Crystal record: PtCuGa2 (P4/mmm)

This crystal was built from PtNiGa2 (P4/mmm; itself made from NiAl by substitution) by replacing Ni by Cu.

How was it computed?
Structure relaxed by PBEsol in the program GPAW. Relaxed separately: the machine-learned potential PET-OMat-S.

Computing times, on virtual CPUs of a shared server
Method | k-points | One run
PBEsol (GPAW) | 12×12×6 | 98 s on 2 CPUs
PET-OMat-S | n/a | under 1 s on 1 CPU
One run is the wall time to compute the 4-atom cell from scratch, at fixed geometry with those k-points, plus any analysis of its bands, orbitals and charges, which differs between methods.

A machine-learned potential finds that this structure, once disturbed, distorts and gains at least 9 meV per atom. The density of states is a broadened average over interpolated bands, and can be 20% or more from the value at the Fermi level itself. PBEsol: This metal's shear constants change too much with the k-mesh or smearing to give. The Fermi velocity is from interpolated bands, which at times puts it 10 to 20% too low.

Where are the atoms?
data_PtCuGa2
_symmetry_space_group_name_H-M 'P4/mmm'
_symmetry_Int_Tables_number 123
_cell_length_a 3.227
_cell_length_b 3.227
_cell_length_c 5.448
_cell_angle_alpha 90
_cell_angle_beta 90
_cell_angle_gamma 90
loop_
_atom_site_label
_atom_site_fract_x
_atom_site_fract_y
_atom_site_fract_z
Cu1 0 0 0.5
Ga1 0.5 0.5 0.2563
Pt1 0 0 0

What is known of its stability?
At 0 K, PBEsol finds no imaginary vibration at the zone centre, though PET-OMat-S finds it unstable, with imaginary vibration in a supercell of 32 atoms (down to 48i cm⁻¹).

What does the calculation predict?
Property | PBEsol | PET-OMat-S
Formation energy (eV/atom) | −0.320 | −0.286
Volume per atom (Å³) | 14.18 | 14.75
Bulk modulus (GPa) | 150 | 122
Density of states at E_F (states/eV per atom) | 0.31 | n/a
Highest phonon at Γ (cm⁻¹) | 238 | 222
Mean Fermi velocity (10⁵ m/s) | 7.9 | n/a

It has no band gap in PBEsol.